Computed properties of MgCoSn2H6 (Amm2)

The starting structure is that of ZrCoH3 (Cmcm), with half of the Co replaced by Mg and Zr replaced by Sn in one ordered arrangement.

Structure relaxed by PBE in the program GPAW. Relaxed separately: the machine-learned potential MACE-MPA-0.

Computing times, on virtual CPUs of a shared server
Method | k-points | One run
PBE (GPAW) | 6×11×11 | 3.3 min on 8 CPUs
r2SCAN (VASP) | 6×11×11 | not given
MACE-MPA-0 | n/a | under 1 s on 1 CPU
One run is the wall time to compute the 10-atom cell from scratch, at fixed geometry with those k-points, plus any analysis of its bands, orbitals and charges, which differs between methods.

A machine-learned potential finds that this structure, once disturbed, distorts and gains at least 76 meV per atom. The density of states is a broadened average over interpolated bands, and can be 20% or more from the value at the Fermi level itself. The properties listed below are for a state with no moment on Co.

Orthorhombic, Amm2 (No. 38), with a = 5.337 Å, b = 3.215 Å, c = 13.652 Å
H 2b (1/2, 0, 0.5660), 4c (0.418, 0, 0.1633), 4c (0.251, 0, 0.7819), 2a (0, 0, 0.4171)
Mg 2a (0, 0, 0.9943)
Co 2b (1/2, 0, 0.0491)
Sn 2a (0, 0, 0.6884), 2b (1/2, 0, 0.3946)

At 0 K, MACE-MPA-0 finds it unstable, with imaginary vibration at the zone centre (down to 359i cm⁻¹). In PBE it is unstable against its elements.

Property | PBE | MACE-MPA-0
Formation energy (eV/atom) | 0.257 | 0.155
Volume per atom (Å³) | 11.71 | 13.52
Density of states at E_F (states/eV per atom) | 0.23 | n/a

It has no band gap in PBE. Local-orbital PBE in the program CP2K has no result, as its relaxation didn't settle in 14 steps.